Monoclinic Fe3RuPt8 from first principles

Fe3RuPt8 was modelled from RuPt2 (I4/mmm) by replacing 75% of the Ru by Fe in an ordered pattern.

How was it computed?
We optimised the atoms and lattice with plane-wave PBEsol, keeping the symmetry. For comparison we relaxed it with the machine-learned potential SevenNet-l3i5.

Computing times, on virtual CPUs of a shared AMD EPYC server
Method | k-points | One run
PBEsol | 6×6×5 | 1.9 min on 1 CPU
SevenNet-l3i5 | n/a | under 1 s on 1 CPU
PBEsol+DMFT (w2dynamics) | 6×6×6 | not given
One run is the wall time to compute the 12-atom cell from scratch, at fixed geometry with those k-points, plus any analysis of its bands, orbitals and charges, which differs between methods. DMFT's k-points and times are for primitive cells, which can have fewer atoms, and one run covers its bands and all the iterations of its loop.

Bulk Fe3RuPt8 was computed with parallel spins. At its relaxed geometry under PBEsol, the lower of two antiparallel starts ends about 25 meV per magnetic atom lower, so the moment, gap and stability given are not the ground state's.

Where are the atoms?
data_Fe3RuPt8
_symmetry_space_group_name_H-M 'C2/m'
_symmetry_Int_Tables_number 12
_cell_length_a 7.649
_cell_length_b 7.67
_cell_length_c 6.075
_cell_angle_alpha 90
_cell_angle_beta 108.3
_cell_angle_gamma 90
loop_
_atom_site_label
_atom_site_fract_x
_atom_site_fract_y
_atom_site_fract_z
Fe1 0 0 0
Fe2 0.25 0.25 0
Ru1 0 0.5 0
Pt1 0.3279 0 0.3156
Pt2 0.0788 0.2487 0.3163
Pt3 0.1697 0 0.6798

What does the calculation predict?
Property | PBEsol | SevenNet-l3i5
Formation energy (eV/atom) | −0.143 | −0.063
Spin moment per atom (μB) | 0.91 | n/a
Volume per atom (Å³) | 14.10 | 14.48
Bulk modulus (GPa) | 259 | 255

It has no band gap in PBEsol, and the states at the Fermi level are mainly Pt d and Fe d. r2SCAN in a DFT program has no result, as its electronic state failed the program's own checks. Dynamical mean-field theory (PBEsol+DMFT in w2dynamics; U = 6.6 eV and J = 0.82 eV on Fe d; U = 4.7 eV and J = 0.62 eV on Ru d) describes the paramagnet at 600 K. Such results depend on U and J. The paramagnet is a bad metal, in which d electrons of Fe scatter too strongly to form quasiparticles, so it has no mass enhancement. It has unscreened d moments of up to 2.7 μB.

What is known of its stability?
At 0 K, PBEsol finds no imaginary vibration at the zone centre, though SevenNet-l3i5 finds it unstable, with imaginary vibration at the zone centre (down to 58i cm⁻¹). Its PBEsol energy of mixing from RuPt2 and FePt2 in the I4/mmm structure is +4 meV/atom.